Orthorhombic Ta2RuAl from first principles

This crystal was derived from Mo2RuAl (Immm) by replacing Mo by Ta.

Method
The geometry is from r2SCAN (our DFT code, 500 eV cutoff) under symmetry constraints. Values from the hybrid HSE06 (our DFT code) follow a separate relaxation.

Computing times, on virtual CPUs of a shared AMD EPYC server
Method | k-points | One run
r2SCAN (our DFT code) | 12×12×12 | 50 s on 1 CPU
MS2 (VASP) | 12×12×12 | not given
MS0 (VASP) | 12×12×12 | not given
HSE06 (our DFT code) | 10×10×10 | 73 s on 6 CPUs
PBEsol+DMFT (w2dynamics) | 12×12×12 | not given
One run is the wall time to compute the 4-atom cell from scratch, at fixed geometry with those k-points, plus any analysis of its bands, orbitals and charges, which differs between methods. DMFT's k-points and times are for primitive cells, which can have fewer atoms, and one run covers its bands and all the iterations of its loop.

The plasma energy is the unscreened one, from the bands' slopes on the Fermi surface, which was sampled on a fine grid of its own, and not on the k-mesh. It is not the plasmon's energy, which is shifted by transitions between bands. Among metals that have been measured, Drude fits to optical data mostly come within 10% of such values for simple and noble metals. They are up to about 40% lower for transition metals and their compounds, and lower still for strongly correlated ones. The mean over directions is a root mean square. Spin-orbit coupling can matter with Ta: in tests on metals with 5d elements, it lowered the plasma energy by 5% typically and 17% at most. The resistivity is only the part that phonons cause in a perfect, ordered crystal, by the Boltzmann equation with harmonic phonons and no thermal expansion. In tests, half of 74 compounds measured 1.1 to 2 times r2SCAN's value, or 1.2 to 2.1 times PBEsol's, in part from their defects. A quarter measured more, carbides often several times as much, and a few about a third less than was computed. Spin-orbit coupling is left out, and can matter with Ta: in tests with Ta, W, Re, Ir and Pt, leaving it out put the resistivity 4 to 36% low. The mean over directions is the inverse of the mean conductivity, and is near a polycrystal's value. HSE06 tends to make a metal's bands too wide and its moments too large, so a GGA is often nearer to measurement.

Structure
The crystal is orthorhombic (Immm). Its primitive cell in extended XYZ format, in Å:
4
Lattice="-3.201 0 0 0 4.3829 0 1.6005 -2.1915 -4.5342" pbc="T T T"
Al 0 2.191 0
Ta -1.6 2.191 -2.39
Ta 0 0 -2.144
Ru -1.6 0 0

Stability
At 0 K, r2SCAN finds no imaginary vibration in a supercell of 256 atoms.

Properties
Method | Formation energy (eV/atom) | Volume per atom (Å³) | Resistivity from phonons at 300 K (mean over directions), in μΩ cm | Drude plasma energy (mean over directions), in eV
r2SCAN | −0.368 | 15.90 | 24.7 | 4.74
HSE06 | −0.430 | 15.86 | n/a | n/a

It has no band gap in r2SCAN, and the states at the Fermi level are mainly Ta d and Ru d. It has none in HSE06 either. Dynamical mean-field theory (PBEsol+DMFT in w2dynamics; U = 4.7 eV and J = 0.62 eV on Ru d) describes the paramagnet at 600 K. Such results depend on U and J. The paramagnet is a Fermi liquid. It has a mass enhancement of 1.1 and no large unscreened d moment.